Relaxed structures: In2Te3

In In2Te3, one In atom in 14 was replaced by Mg, Cu or Sb. All runs used one cell of 35 atoms, in which the atoms and the lattice relaxed.

Mg substituting for In in In2Te3 (R-3m), 1 in 14, relaxed in r2SCAN+D3(BJ):
{"group": "R3", "cell": {"a": 11.309, "c": 28.924}, "sites": [["In", "3a", 0, 0, 0.9721], ["In", "9b", 0.0463, 0.2375, 0.6382], ["In", "9b", 0.0511, 0.241, 0.8366], ["In", "9b", 0.1411, 0.7151, 0.1702], ["In", "9b", 0.1423, 0.7148, 0.9715], ["Mg", "3a", 0, 0, 0.1743], ["Te", "3a", 0, 0, 0.3559], ["Te", "3a", 0, 0, 0.5709], ["Te", "3a", 0, 0, 0.7866], ["Te", "9b", 0.0469, 0.238, 0.2381], ["Te", "9b", 0.0469, 0.2377, 0.0235], ["Te", "9b", 0.048, 0.2383, 0.453], ["Te", "9b", 0.143, 0.7141, 0.3564], ["Te", "9b", 0.1432, 0.7146, 0.5715], ["Te", "9b", 0.1475, 0.7123, 0.7877]]}

Mg substituting for In in In2Te3 (R-3m), 1 in 14, relaxed in rVV10:
{"group": "R3", "cell": {"a": 11.609, "c": 28.751}, "sites": [["In", "3a", 0, 0, 0.4556], ["In", "9b", 0.0476, 0.8096, 0.1227], ["In", "9b", 0.0487, 0.8079, 0.926], ["In", "9b", 0.143, 0.4297, 0.4559], ["In", "9b", 0.1438, 0.4263, 0.2595], ["Mg", "3a", 0, 0, 0.2553], ["Te", "3a", 0, 0, 0.0692], ["Te", "3a", 0, 0, 0.6454], ["Te", "3a", 0, 0, 0.8575], ["Te", "9b", 0.0455, 0.8157, 0.3102], ["Te", "9b", 0.0483, 0.8098, 0.7358], ["Te", "9b", 0.0499, 0.8112, 0.5238], ["Te", "9b", 0.1427, 0.4288, 0.0689], ["Te", "9b", 0.1431, 0.4282, 0.6452], ["Te", "9b", 0.1452, 0.432, 0.8577]]}

Mg substituting for In in In2Te3 (R-3m), 1 in 14, relaxed in HSE06+D3(BJ):
{"group": "R3", "cell": {"a": 11.144, "c": 27.962}, "sites": [["In", "3a", 0, 0, 0.3128], ["In", "9b", 0.048, 0.8089, 0.9799], ["In", "9b", 0.049, 0.8078, 0.7833], ["In", "9b", 0.1425, 0.4297, 0.3131], ["In", "9b", 0.1436, 0.4256, 0.1168], ["Mg", "3a", 0, 0, 0.1113], ["Te", "3a", 0, 0, 0.502], ["Te", "3a", 0, 0, 0.7149], ["Te", "3a", 0, 0, 0.9272], ["Te", "9b", 0.0454, 0.8156, 0.1673], ["Te", "9b", 0.0474, 0.8094, 0.5933], ["Te", "9b", 0.0485, 0.8104, 0.381], ["Te", "9b", 0.1425, 0.429, 0.9263], ["Te", "9b", 0.1426, 0.429, 0.7143], ["Te", "9b", 0.1434, 0.4283, 0.502]]}

Cu substituting for In in In2Te3 (R-3m), 1 in 14, relaxed in r2SCAN+D3(BJ):
{"group": "R3", "cell": {"a": 11.271, "c": 28.621}, "sites": [["Cu", "3a", 0, 0, 0.1113], ["In", "3a", 0, 0, 0.3135], ["In", "9b", 0.0475, 0.8101, 0.9808], ["In", "9b", 0.0502, 0.8102, 0.7828], ["In", "9b", 0.1353, 0.4296, 0.3148], ["In", "9b", 0.1471, 0.4291, 0.1158], ["Te", "3a", 0, 0, 0.5025], ["Te", "3a", 0, 0, 0.716], ["Te", "3a", 0, 0, 0.9279], ["Te", "9b", 0.0398, 0.804, 0.5956], ["Te", "9b", 0.0434, 0.826, 0.1614], ["Te", "9b", 0.0501, 0.814, 0.3815], ["Te", "9b", 0.1427, 0.4277, 0.9279], ["Te", "9b", 0.1431, 0.4254, 0.5007], ["Te", "9b", 0.1485, 0.4344, 0.715]]}

Cu substituting for In in In2Te3 (R-3m), 1 in 14, relaxed in rVV10:
{"group": "R3", "cell": {"a": 11.578, "c": 28.502}, "sites": [["Cu", "3a", 0, 0, 0.8882], ["In", "3a", 0, 0, 0.6872], ["In", "9b", 0.0384, 0.2356, 0.3526], ["In", "9b", 0.0521, 0.2386, 0.5502], ["In", "9b", 0.1429, 0.714, 0.687], ["In", "9b", 0.1432, 0.7172, 0.883], ["Te", "3a", 0, 0, 0.0748], ["Te", "3a", 0, 0, 0.2844], ["Te", "3a", 0, 0, 0.4953], ["Te", "9b", 0.0461, 0.2279, 0.9507], ["Te", "9b", 0.0476, 0.2388, 0.7413], ["Te", "9b", 0.0511, 0.2412, 0.1635], ["Te", "9b", 0.1368, 0.7063, 0.0743], ["Te", "9b", 0.1467, 0.7171, 0.2852], ["Te", "9b", 0.1601, 0.7096, 0.5022]]}

Cu substituting for In in In2Te3 (R-3m), 1 in 14, relaxed in HSE06+D3(BJ):
{"group": "R3", "cell": {"a": 11.128, "c": 27.592}, "sites": [["Cu", "3a", 0, 0, 0.1138], ["In", "3a", 0, 0, 0.3124], ["In", "9b", 0.0481, 0.8094, 0.98], ["In", "9b", 0.0502, 0.8096, 0.7838], ["In", "9b", 0.1339, 0.4307, 0.3137], ["In", "9b", 0.1467, 0.4279, 0.1168], ["Te", "3a", 0, 0, 0.5045], ["Te", "3a", 0, 0, 0.7158], ["Te", "3a", 0, 0, 0.926], ["Te", "9b", 0.038, 0.8027, 0.5926], ["Te", "9b", 0.0437, 0.8242, 0.1647], ["Te", "9b", 0.0483, 0.8123, 0.3812], ["Te", "9b", 0.1427, 0.4284, 0.9249], ["Te", "9b", 0.1433, 0.4256, 0.5031], ["Te", "9b", 0.1464, 0.4321, 0.715]]}

Sb substituting for In in In2Te3 (R-3m), 1 in 14, relaxed in r2SCAN+D3(BJ) (doubtful: the cells may differ in a second way, such as a distortion that only some of them made, so their differences needn't come from the stated change):
{"group": "R3", "cell": {"a": 11.301, "c": 30.653}, "sites": [["In", "3a", 0, 0, 0.6822], ["In", "9b", 0.0484, 0.2362, 0.3485], ["In", "9b", 0.0602, 0.2564, 0.5526], ["In", "9b", 0.1286, 0.7226, 0.6906], ["In", "9b", 0.1539, 0.7244, 0.8878], ["Sb", "3a", 0, 0, 0.8851], ["Te", "3a", 0, 0, 0.0553], ["Te", "3a", 0, 0, 0.2854], ["Te", "3a", 0, 0, 0.5137], ["Te", "9b", 0.0328, 0.2308, 0.7347], ["Te", "9b", 0.0533, 0.2666, 0.9496], ["Te", "9b", 0.0615, 0.2425, 0.1711], ["Te", "9b", 0.1194, 0.6857, 0.2888], ["Te", "9b", 0.1409, 0.7039, 0.5017], ["Te", "9b", 0.15, 0.7129, 0.0674]]}

Sb substituting for In in In2Te3 (R-3m), 1 in 14, relaxed in rVV10:
{"group": "R3", "cell": {"a": 11.595, "c": 29.209}, "sites": [["In", "3a", 0, 0, 0.0282], ["In", "9b", 0.0464, 0.8079, 0.6944], ["In", "9b", 0.0495, 0.8102, 0.4961], ["In", "9b", 0.1421, 0.4282, 0.829], ["In", "9b", 0.1446, 0.4302, 0.0272], ["Sb", "3a", 0, 0, 0.8297], ["Te", "3a", 0, 0, 0.2149], ["Te", "3a", 0, 0, 0.428], ["Te", "3a", 0, 0, 0.6424], ["Te", "9b", 0.0433, 0.8062, 0.0957], ["Te", "9b", 0.0471, 0.809, 0.3073], ["Te", "9b", 0.0478, 0.8125, 0.8838], ["Te", "9b", 0.1359, 0.4175, 0.4274], ["Te", "9b", 0.1422, 0.4281, 0.6424], ["Te", "9b", 0.1441, 0.4278, 0.2157]]}

Sb substituting for In in In2Te3 (R-3m), 1 in 14, relaxed in HSE06+D3(BJ):
{"group": "R3", "cell": {"a": 11.114, "c": 28.79}, "sites": [["In", "3a", 0, 0, 0.5428], ["In", "9b", 0.0435, 0.2351, 0.2106], ["In", "9b", 0.0513, 0.2401, 0.409], ["In", "9b", 0.1389, 0.7143, 0.5432], ["In", "9b", 0.1456, 0.7176, 0.7429], ["Sb", "3a", 0, 0, 0.7434], ["Te", "3a", 0, 0, 0.1425], ["Te", "3a", 0, 0, 0.3577], ["Te", "3a", 0, 0, 0.926], ["Te", "9b", 0.046, 0.2381, 0.5946], ["Te", "9b", 0.0526, 0.2413, 0.0242], ["Te", "9b", 0.0542, 0.2546, 0.8107], ["Te", "9b", 0.135, 0.7009, 0.1423], ["Te", "9b", 0.1397, 0.709, 0.9291], ["Te", "9b", 0.1462, 0.7112, 0.356]]}
